Ni5Ga4Al (P4/mmm)

The starting structure is a calculated one from the Alexandria database (agm003644229).

The geometry is from r2SCAN (our DFT code, 500 eV cutoff) under symmetry constraints. Single-point runs followed with the hybrid HSE06 (our DFT code). Values from PBEsol (our DFT code) and the machine-learned potential MACE-MPA-0 follow a separate relaxation.

Computing times, on virtual CPUs of a shared AMD EPYC server
Method | k-points | One run
r2SCAN (our DFT code) | 11×11×2 | 44 s on 1 CPU
r2SCAN (VASP) | 11×11×2 | not given
PBEsol (our DFT code) | 11×11×2 | 24 s on 1 CPU
r2SCAN+rVV10 (our DFT code) | 11×11×2 | 36 s on 1 CPU
HSE06 (our DFT code) | 10×10×2 | 76 s on 4 CPUs
HSE12s (our DFT code) | 10×10×2 | 82 s on 4 CPUs
MACE-MPA-0 | n/a | under 1 s on 1 CPU
One run is the wall time to compute the 10-atom cell from scratch, at fixed geometry with those k-points, plus any analysis of its bands, orbitals and charges, which differs between methods.

The properties listed below are for a state with no moment on Ni. HSE06 tends to make a metal's bands too wide and its moments too large, so a GGA is often nearer to measurement. The density of states is a broadened average over interpolated bands, and can be 20% or more from the value at the Fermi level itself.

Formation energy (eV/atom): r2SCAN gives −0.427, PBEsol gives −0.468, MACE-MPA-0 gives −0.427
Volume per atom (Å³): r2SCAN gives 11.88, PBEsol gives 11.83, MACE-MPA-0 gives 12.33
Bulk modulus (GPa): PBEsol gives 176, MACE-MPA-0 gives 158
Density of states at E_F (states/eV per atom): r2SCAN gives 0.39, HSE06 gives 0.28, PBEsol gives 0.41
Shear modulus (GPa): PBEsol gives 55, MACE-MPA-0 gives 42
Highest phonon at Γ (cm⁻¹): PBEsol gives 332, MACE-MPA-0 gives 310

It has no band gap in r2SCAN, and the states at the Fermi level are mainly Ni d. It has none in HSE06 or HSE12s either.

At 0 K, PBEsol finds no imaginary vibration at the zone centre.

data_Ni5Ga4Al
_symmetry_space_group_name_H-M 'P4/mmm'
_symmetry_Int_Tables_number 123
_cell_length_a 2.893
_cell_length_b 2.893
_cell_length_c 14.196
_cell_angle_alpha 90
_cell_angle_beta 90
_cell_angle_gamma 90
loop_
_atom_site_label
_atom_site_fract_x
_atom_site_fract_y
_atom_site_fract_z
Al1 0.5 0.5 0.5
Ni1 0 0 0
Ni2 0 0 0.2005
Ni3 0 0 0.4006
Ga1 0.5 0.5 0.1004
Ga2 0.5 0.5 0.3013